Relaxed structures: Ag2FBr

In Ag2FBr at 8 GPa, every Ag atom was replaced by K or Tl. Each began in the structure of Ag2FBr, and the atoms and the lattice relaxed at 8 GPa within its symmetry.

Ag2FBr (Amm2), at 8 GPa, relaxed in PBEsol (GPAW):
{"group": "Amm2", "cell": {"a": 3.843, "b": 3.636, "c": 9.37}, "sites": [["Ag", "2a", 0, 0, 0.6161], ["Ag", "2b", 0.5, 0, 0.3985], ["Br", "2b", 0.5, 0, 0.1237], ["F", "2a", 0, 0, 0.8617]]}

K2FBr (Amm2), at 8 GPa, relaxed in PBEsol (GPAW):
{"group": "Amm2", "cell": {"a": 3.622, "b": 3.631, "c": 13.258}, "sites": [["Br", "2b", 0.5, 0, 0.9258], ["F", "2a", 0, 0, 0.1441], ["K", "2a", 0, 0, 0.3202], ["K", "2b", 0.5, 0, 0.6099]]}

Tl2FBr (Amm2), at 8 GPa, relaxed in PBEsol (GPAW):
{"group": "Amm2", "cell": {"a": 3.816, "b": 3.512, "c": 12.877}, "sites": [["Br", "2b", 0.5, 0, 0.0628], ["F", "2a", 0, 0, 0.8858], ["Tl", "2a", 0, 0, 0.6844], ["Tl", "2b", 0.5, 0, 0.367]]}
